Relaxed structures: BiSbSe3

In a sheet of BiSbSe3, one Se atom in 21 (next to 3 Sb) was replaced by P, As or I. All runs used one cell of 35 atoms, in which the atoms and the in-plane lattice relaxed.

P substituting for Se (next to 3 Sb) in a sheet of BiSbSe3, 1 in 21, spin-polarized, relaxed in PBEsol (VASP):
35
Lattice="-10.0889 3.4949 0 2.0178 -10.4847 0 0 0 19.9237" pbc="T T F"
Se 0.017 -9.321 6.495
Se -6.061 -5.81 6.495
Se -2.01 -5.83 6.481
Se -8.081 -2.344 6.495
Se -4.044 -2.334 6.481
Se 0 -2.321 6.481
Se -6.053 1.165 6.463
Bi -2.035 -8.157 8.102
Bi -8.071 -4.66 8.112
Bi -4.038 -4.666 8.085
Bi 0.006 -4.659 8.085
Bi -2.021 -1.16 8.085
Bi -6.047 -1.149 8.102
Bi -8.06 2.316 8.102
Se -4.036 -6.993 10.051
Se -0.023 -6.974 10.055
Se -6.028 -3.483 10.055
Se -2.018 -3.495 10.084
Se -8.068 0.002 10.051
Se -4.039 0.002 10.051
Se -0.002 -0.028 10.055
Sb -2.035 -5.836 11.886
Sb -4.037 -2.309 11.886
Sb 0.019 -2.339 11.886
Sb -6.053 1.165 11.872
Sb 0.104 -9.262 11.995
Sb -6.155 -5.764 11.995
Sb -8.073 -2.449 11.995
Se -1.994 -8.166 13.426
P -8.071 -4.66 13.413
Se -0.003 -4.685 13.427
Se -4.056 -4.645 13.427
Se -6.075 -1.179 13.426
Se -1.994 -1.155 13.427
Se -8.073 2.356 13.426

As substituting for Se (next to 3 Sb) in a sheet of BiSbSe3, 1 in 21, spin-polarized, relaxed in PBEsol (VASP):
35
Lattice="-10.1061 3.5009 0 2.0212 -10.5026 0 0 0 19.9237" pbc="T T F"
Se 0.021 -9.343 6.492
Se -6.068 -5.813 6.492
Se -2.022 -5.841 6.484
Se -8.101 -2.348 6.492
Se -4.048 -2.33 6.484
Se 0.006 -2.331 6.484
Se -6.064 1.167 6.481
Bi -2.034 -8.169 8.107
Bi -8.085 -4.668 8.102
Bi -4.05 -4.668 8.081
Bi 0.004 -4.674 8.081
Bi -6.058 -1.156 8.107
Bi -2.018 -1.16 8.081
Bi -8.078 2.323 8.107
Se -4.026 -7.006 10.038
Se -8.09 0.017 10.038
Se -4.054 -0.012 10.038
Se -0.01 -6.99 10.06
Se -6.049 -3.498 10.06
Se -2.021 -3.501 10.082
Se -0.005 -0.014 10.06
Sb -2.027 -5.846 11.875
Sb -4.049 -2.323 11.875
Sb 0.012 -2.333 11.875
Sb -6.064 1.167 11.86
Sb 0.074 -9.295 11.992
Sb -6.136 -5.791 11.992
Sb -8.087 -2.419 11.992
Se -2.013 -8.187 13.415
Se -4.053 -4.657 13.418
Se -0.004 -4.682 13.418
Se -6.083 -1.165 13.415
Se -2.007 -1.163 13.418
Se -8.073 2.35 13.415
As -8.085 -4.668 13.543

I substituting for Se (next to 3 Sb) in a sheet of BiSbSe3, 1 in 21, relaxed in PBEsol (VASP):
35
Lattice="-10.2538 3.552 0 2.0508 -10.6561 0 0 0 19.9237" pbc="T T F"
Se -0.006 -9.459 6.549
Se -6.161 -5.932 6.549
Se -2.061 -5.904 6.543
Se -8.188 -2.369 6.549
Se -4.082 -2.367 6.543
Se -0.009 -2.385 6.543
Se -6.152 1.184 6.55
Bi -2.025 -8.281 8.073
Bi -0.016 -4.752 8.126
Bi -8.203 -4.736 8.138
Bi -4.107 -4.714 8.126
Bi -6.159 -1.21 8.073
Bi -2.029 -1.19 8.126
Bi -8.222 2.387 8.073
Se -8.198 -7.093 10.053
Se -4.124 -7.085 10.087
Se 0.007 -7.114 10.053
Se -6.164 -3.553 10.053
Se -2.051 -3.552 10.055
Se -8.208 -0.029 10.087
Se -4.074 0.01 10.087
Sb -0.137 -9.559 11.81
Sb -6.008 -5.995 11.81
Sb -8.21 -2.206 11.81
Sb -2.006 -5.917 11.879
Sb -4.121 -2.408 11.879
Sb -0.025 -2.331 11.879
Sb -6.152 1.184 11.932
Se -2.064 -8.31 13.367
Se -4.062 -4.764 13.355
Se 0.004 -4.687 13.355
Se -6.165 -1.161 13.367
Se -2.095 -1.205 13.355
Se -8.177 2.368 13.367
I -8.203 -4.736 13.749
